Crystal record: CdB2C8N8 (P-3m1)

This crystal was built from ZnB2C8N8 (P-3m1) by replacing Zn by Cd.

The geometry is from rev-vdW-DF2 (VASP, 520 eV cutoff) under symmetry constraints. Single-point runs followed with the hybrid HSE06+D3(BJ) (VASP).

Computing times, on virtual CPUs of a shared Intel Xeon server
Method | k-points | One run
rev-vdW-DF2 (VASP) | 4×4×4 | 3.6 min on 4 CPUs
r2SCAN+D3(BJ) (VASP) | 4×4×4 | 3.4 min on 4 CPUs
MVS (VASP) | 4×4×4 | 6 min on 2 CPUs
DD-r2SCANH (VASP) | 2×2×2 | 2.8 min on 4 CPUs
HSE06+D3(BJ) (VASP) | 2×2×2 | 2.7 min on 4 CPUs
HSE06+BSE (VASP) | 3×3×4 | 12 min on 16 CPUs
One run is the wall time to compute the 19-atom cell from scratch, at fixed geometry with those k-points, plus any analysis of its bands, orbitals and charges, which differs between methods. One run of DD-r2SCANH (VASP) leaves out the run for its permittivity. The time of a method with +BSE in its name includes its semilocal bands and screening, but not the run whose gap it borrows.

The formation energy's elemental references include diamond-cubic C.

The crystal is trigonal (P-3m1). Its primitive cell in POSCAR format:
CdB2C8N8
1.0
7.7796 0 0
-3.8898 6.7374 0
0 0 5.9161
B C N Cd
2 8 8 1
Direct
0.3333 0.6667 0.3831
0.6667 0.3333 0.6169
0.3333 0.6667 0.6506
0.6667 0.3333 0.3494
0.2226 0.7774 0.2917
0.7774 0.2226 0.7083
0.2226 0.4453 0.2917
0.7774 0.5547 0.7083
0.5547 0.7774 0.2917
0.4453 0.2226 0.7083
0.3333 0.6667 0.8472
0.6667 0.3333 0.1528
0.1415 0.8585 0.2264
0.8585 0.1415 0.7736
0.1415 0.2831 0.2264
0.8585 0.7169 0.7736
0.7169 0.8585 0.2264
0.2831 0.1415 0.7736
0 0 0

Property | Method and value
Band gap (eV) | rev-vdW-DF2 gives 5.63, HSE06+D3(BJ) gives 7.32
Formation energy (eV/atom) | rev-vdW-DF2 gives 0.220
Volume per atom (Å³) | rev-vdW-DF2 gives 16.32
Bulk modulus (GPa) | rev-vdW-DF2 gives 17

In rev-vdW-DF2 the gap is indirect; the valence edge is mainly N p and C p; the conduction edge is mainly C p and N p. The hybrid DD-r2SCANH in the program VASP disagrees on the band gap, giving 9.72 eV. Excitons were added by the Bethe-Salpeter equation (HSE06+BSE, in VASP), on PBEsol bands moved rigidly to the gap of HSE06+D3(BJ). In tests, such excitons' binding energies lay up to 35% above those of published calculations. The ions are held still. In a polar crystal their screening weakens the real binding, at times severalfold if it is well under 1 eV. The equation's k-mesh and limited bands can put its refractive index 5% off, or 10% near the absorption edge. HSE06's gap is often 1 to 3 eV too narrow in a wide-gap crystal, and about 1 eV in a thin film, which puts the excitons too low by as much, and an index up to 15% too high. In HSE06+BSE, the lowest direct exciton's binding energy is 2.98 eV, the lowest bright exciton's energy is 5.77 eV and the mean refractive index at 589 nm is 1.62. The binding energy counts from the smallest direct gap, and that exciton is dark or weak.

At 0 K, the machine-learned potential PET-MAD-S 1.6+D3(BJ) finds no imaginary vibration in a supercell of 38 atoms. In rev-vdW-DF2 it is unstable against its elements.